Computed properties of K2Al2SeS3 (Cm)

This crystal was derived from KRhSe2 (P-3m1) by replacing 75% of the Se by S in an ordered pattern, then replacing Rh by Al.

Structure relaxed by HSE06 in our DFT code. Also run on that structure: r2SCAN+rVV10 (VASP). Relaxed separately: r2SCAN (our DFT code) and the machine-learned potential PET-OMAD-S+D3(BJ).

Computing times, on virtual CPUs of a shared AMD EPYC server
Method | k-points | One run
HSE06 (our DFT code) | 7×5×7 | 74 s on 4 CPUs
HSE06 (VASP) | 4×3×4 | not given
r2SCAN (our DFT code) | 7×5×7 | 1.7 min on 1 CPU
r2SCAN+rVV10 (VASP) | 7×5×7 | not given
TASK (VASP) | 7×5×7 | not given
HSEsol (VASP) | 4×3×4 | not given
PET-OMAD-S+D3(BJ) | n/a | under 1 s on 1 CPU
One run is the wall time to compute the 8-atom cell from scratch, at fixed geometry with those k-points, plus any analysis of its bands, orbitals and charges, which differs between methods. Semilocal runs correct the energies, forces and stresses of HSE06 (VASP) for a coarse k-mesh, and a single run's time leaves them out.

The formation energy's elemental references include the S8 molecule.

The crystal is monoclinic (Cm). Its primitive cell in extended XYZ format, in Å:
8
Lattice="-3.6568 0 0 0 6.3268 0.0058 -1.8284 -3.1694 -7.3636" pbc="T T T"
K -1.828 3.108 -7.353
K -1.828 3.206 -0.062
Se -1.828 -1.048 -5.056
S -3.657 2.098 -4.942
S -3.657 4.22 -2.375
S -1.828 1.048 -2.341
Al -1.828 3.125 -3.654
Al -3.657 0.036 -3.646

At 0 K, PBEsol in our DFT code finds no imaginary vibration at the zone centre.

Band gap (eV): HSE06 gives 2.92, r2SCAN gives 2.48, r2SCAN+rVV10 gives 2.44
Formation energy (eV/atom): HSE06 gives −1.238, r2SCAN gives −1.320, PET-OMAD-S+D3(BJ) gives −1.295
Volume per atom (Å³): HSE06 gives 21.29, r2SCAN gives 21.34, PET-OMAD-S+D3(BJ) gives 20.07
Bulk modulus (GPa): PET-OMAD-S+D3(BJ) gives 59
Harmonic-mean hole mass (m_e): HSE06 gives 0.68, r2SCAN gives 0.73
Shear modulus (GPa): PET-OMAD-S+D3(BJ) gives 39

In HSE06 the gap is indirect; the conduction edge is mainly Al s.